Relaxed structures: SnO

The crystal structure of SnO was changed from Cmc21 to Pmn21 or Cmce. The composition was held, and the atoms and the lattice relaxed within each structure's symmetry.

SnO (Cmc21), unstable to distortion according to a learned potential, relaxed in PBE+D3(BJ) (VASP):
{"group": "Cmc2_1", "cell": {"a": 4.585, "b": 5.146, "c": 11.872}, "sites": [["O", "4a", 0, 0.0146, 0.8213], ["O", "4a", 0, 0.4647, 0.9495], ["Sn", "4a", 0, 0.0538, 0.0031], ["Sn", "4a", 0, 0.4262, 0.7676]]}

SnO (Pmn21), relaxed in PBE+D3(BJ) (VASP):
{"group": "Pmn2_1", "cell": {"a": 3.351, "b": 5.721, "c": 3.869}, "sites": [["O", "2a", 0, 0.8818, 0.7197], ["Sn", "2a", 0, 0.2357, 0.5303]]}
